Relaxed structures: Mg2VO4

In Mg2VO4, one V atom in 4 was replaced by Hf, Pt or Au. All runs used one cell of 28 atoms, in which the atoms and the lattice relaxed.

Hf substituting for V in Mg2VO4 (Fd-3m), 1 in 4, spin-polarized, relaxed in PBEsol:
{"group": "P-4m2", "cell": {"a": 5.939, "c": 8.4}, "sites": [["Hf", "1a", 0, 0, 0], ["Mg", "4j", 0, 0.2514, 0.3779], ["Mg", "4k", 0.2513, 0.5, 0.1282], ["O", "4j", 0, 0.2477, 0.6248], ["O", "4j", 0, 0.2665, 0.1369], ["O", "4k", 0.2494, 0.5, 0.8761], ["O", "4k", 0.2525, 0.5, 0.3793], ["V", "1c", 0.5, 0.5, 0.5], ["V", "2g", 0, 0.5, 0.7484]]}

Hf substituting for V in Mg2VO4 (Fd-3m), 1 in 4, spin-polarized, relaxed in r2SCAN:
{"group": "P-4m2", "cell": {"a": 5.922, "c": 8.448}, "sites": [["Hf", "1a", 0, 0, 0], ["Mg", "4j", 0, 0.2525, 0.3782], ["Mg", "4k", 0.2509, 0.5, 0.1295], ["O", "4j", 0, 0.2495, 0.623], ["O", "4j", 0, 0.2656, 0.1381], ["O", "4k", 0.2472, 0.5, 0.8784], ["O", "4k", 0.2504, 0.5, 0.3786], ["V", "1c", 0.5, 0.5, 0.5], ["V", "2g", 0, 0.5, 0.7486]]}

Hf substituting for V in Mg2VO4 (Fd-3m), 1 in 4, spin-polarized, relaxed in HSE06:
{"group": "P-4m2", "cell": {"a": 5.922, "c": 8.435}, "sites": [["Hf", "1a", 0, 0, 0], ["Mg", "4j", 0, 0.2537, 0.3785], ["Mg", "4k", 0.2506, 0.5, 0.1305], ["O", "4j", 0, 0.2507, 0.6243], ["O", "4j", 0, 0.2656, 0.1378], ["O", "4k", 0.2453, 0.5, 0.8774], ["O", "4k", 0.25, 0.5, 0.3789], ["V", "1c", 0.5, 0.5, 0.5], ["V", "2g", 0, 0.5, 0.7484]]}

Pt substituting for V in Mg2VO4 (Fd-3m), 1 in 4, spin-polarized, relaxed in r2SCAN (doubtful):
{"group": "P-4m2", "cell": {"a": 5.91, "c": 8.524}, "sites": [["Mg", "4j", 0, 0.2463, 0.3766], ["Mg", "4k", 0.2472, 0.5, 0.1229], ["O", "4j", 0, 0.2548, 0.6194], ["O", "4j", 0, 0.2752, 0.1485], ["O", "4k", 0.2497, 0.5, 0.8759], ["O", "4k", 0.2609, 0.5, 0.3835], ["Pt", "1a", 0, 0, 0], ["V", "1c", 0.5, 0.5, 0.5], ["V", "2g", 0, 0.5, 0.7508]]}

Pt substituting for V in Mg2VO4 (Fd-3m), 1 in 4, spin-polarized, relaxed in HSE06 (doubtful):
{"group": "P-4m2", "cell": {"a": 5.908, "c": 8.508}, "sites": [["Mg", "4j", 0, 0.2456, 0.3762], ["Mg", "4k", 0.2469, 0.5, 0.1223], ["O", "4j", 0, 0.2554, 0.6197], ["O", "4j", 0, 0.2745, 0.1475], ["O", "4k", 0.2485, 0.5, 0.8751], ["O", "4k", 0.2629, 0.5, 0.3845], ["Pt", "1a", 0, 0, 0], ["V", "1c", 0.5, 0.5, 0.5], ["V", "2g", 0, 0.5, 0.7502]]}

Au substituting for V in Mg2VO4 (Fd-3m), 1 in 4, spin-polarized, relaxed in PBEsol:
{"group": "P-4m2", "cell": {"a": 5.938, "c": 8.582}, "sites": [["Au", "1a", 0, 0, 0], ["Mg", "4j", 0, 0.2518, 0.3771], ["Mg", "4k", 0.2406, 0.5, 0.1269], ["O", "4j", 0, 0.2621, 0.6232], ["O", "4j", 0, 0.2823, 0.157], ["O", "4k", 0.2463, 0.5, 0.8698], ["O", "4k", 0.2606, 0.5, 0.3862], ["V", "1c", 0.5, 0.5, 0.5], ["V", "2g", 0, 0.5, 0.7531]]}

Au substituting for V in Mg2VO4 (Fd-3m), 1 in 4, spin-polarized, relaxed in r2SCAN (doubtful):
{"group": "P-4m2", "cell": {"a": 5.918, "c": 8.606}, "sites": [["Au", "1a", 0, 0, 0], ["Mg", "4j", 0, 0.2504, 0.3775], ["Mg", "4k", 0.2427, 0.5, 0.1256], ["O", "4j", 0, 0.2599, 0.6215], ["O", "4j", 0, 0.2818, 0.1574], ["O", "4k", 0.2467, 0.5, 0.8726], ["O", "4k", 0.2611, 0.5, 0.3859], ["V", "1c", 0.5, 0.5, 0.5], ["V", "2g", 0, 0.5, 0.7517]]}
